NaLaSn2O6 (P4/mmm)

NaLaSn2O6 was built from NaLaZr2O6 (P4/mmm; itself made from SrTiO3 by substitution) by replacing Zr by Sn.

How was it computed?
PBEsol: plane-wave DFT (VASP), gave the structure
r2SCAN0: hybrid DFT (VASP), at the PBEsol geometry
MACE-MPA-0: machine-learned potential, relaxed for itself
LAK: meta-GGA DFT (VASP), at the PBEsol geometry

Computing times, on virtual CPUs of a shared server
Method | k-points | One run
PBEsol (VASP) | 6×6×3 | 1.9 min on 1 CPU
LAK (VASP) | 6×6×3 | 5.3 min on 1 CPU
r2SCAN0 (VASP) | 3×3×2 | 4.4 min on 2 CPUs
MACE-MPA-0 | n/a | under 1 s on 1 CPU
One run is the wall time to compute the 10-atom cell from scratch, at fixed geometry with those k-points, plus any analysis of its bands, orbitals and charges, which differs between methods.

A machine-learned potential finds that this structure, once disturbed, distorts and gains at least 61 meV per atom.

Where are the atoms?
Tetragonal, P4/mmm (No. 123), with a = 4.021 Å, c = 8.173 Å
O 4i (0, 1/2, 0.218), 1c (1/2, 1/2, 0), 1d (1/2, 1/2, 1/2)
Na 1b (0, 0, 1/2)
Sn 2h (1/2, 1/2, 0.255)
La 1a (0, 0, 0)

What is known of its stability?
At 0 K, MACE-MPA-0 finds it unstable, with imaginary vibration at the zone centre (down to 60i cm⁻¹).

What does the calculation predict?
Property | Method and value
Band gap (eV) | PBEsol gives 1.61, r2SCAN0 gives 4.45, LAK gives 2.87
Formation energy (eV/atom) | PBEsol gives −2.189, MACE-MPA-0 gives −2.235
Volume per atom (Å³) | PBEsol gives 13.21, MACE-MPA-0 gives 13.59
Bulk modulus (GPa) | PBEsol gives 159, MACE-MPA-0 gives 153
Harmonic-mean electron mass (m_e) | PBEsol gives 0.219
Shear modulus (GPa) | PBEsol gives 79, MACE-MPA-0 gives 75
Debye temperature from elasticity (K) | PBEsol gives 501, MACE-MPA-0 gives 490

In PBEsol the gap is indirect; the valence edge is mainly O p; the conduction edge is mainly Sn s and O s.